Relaxed structures: PbRe2O6

A uniaxial stress strained PbRe2O6 along [0001]. Positive strain is tensile. Indices refer to the conventional cell of the ordered crystal (R-3m). The atoms and the rest of the lattice relaxed, so that the only stress is the imposed one.

PbRe2O6 (R-3m), -2.4% uniaxial strain along [0001], relaxed in PBE (VASP):
{"group": "R-3m", "cell": {"a": 10.604, "c": 11.036}, "sites": [["O", "18f", 0, 0.2917, 0], ["O", "18h", 0.0252, 0.5126, 0.1409], ["O", "18h", 0.0967, 0.1934, 0.8111], ["Pb", "3a", 0, 0, 0], ["Pb", "6c", 0, 0, 0.3266], ["Re", "18g", 0, 0.3486, 0.5]]}

PbRe2O6 (R-3m), -1.2% uniaxial strain along [0001], relaxed in PBE (VASP):
{"group": "R-3m", "cell": {"a": 10.611, "c": 11.171}, "sites": [["O", "18f", 0, 0.296, 0], ["O", "18h", 0.0251, 0.5125, 0.1436], ["O", "18h", 0.0967, 0.1934, 0.8137], ["Pb", "3a", 0, 0, 0], ["Pb", "6c", 0, 0, 0.3226], ["Re", "18g", 0, 0.3482, 0.5]]}

PbRe2O6 (R-3m), +1.2% uniaxial strain along [0001], relaxed in PBE (VASP):
{"group": "R-3m", "cell": {"a": 10.614, "c": 11.443}, "sites": [["O", "18f", 0, 0.3023, 0], ["O", "18h", 0.0245, 0.5123, 0.1482], ["O", "18h", 0.0968, 0.1937, 0.8177], ["Pb", "3a", 0, 0, 0], ["Pb", "6c", 0, 0, 0.3153], ["Re", "18g", 0, 0.3475, 0.5]]}

PbRe2O6 (R-3m), +2.4% uniaxial strain along [0001], relaxed in PBE (VASP):
{"group": "R-3m", "cell": {"a": 10.611, "c": 11.578}, "sites": [["O", "18f", 0, 0.3047, 0], ["O", "18h", 0.0243, 0.5121, 0.1502], ["O", "18h", 0.097, 0.194, 0.8193], ["Pb", "3a", 0, 0, 0], ["Pb", "6c", 0, 0, 0.3121], ["Re", "18g", 0, 0.3472, 0.5]]}

PbRe2O6 (R-3m), +2.4% uniaxial strain along [0001], other dimensions held, relaxed in PBE (VASP):
{"group": "R-3m", "cell": {"a": 10.615, "c": 11.578}, "sites": [["O", "18f", 0, 0.305, 0], ["O", "18h", 0.0242, 0.5121, 0.1504], ["O", "18h", 0.097, 0.194, 0.8195], ["Pb", "3a", 0, 0, 0], ["Pb", "6c", 0, 0, 0.3118], ["Re", "18g", 0, 0.3472, 0.5]]}
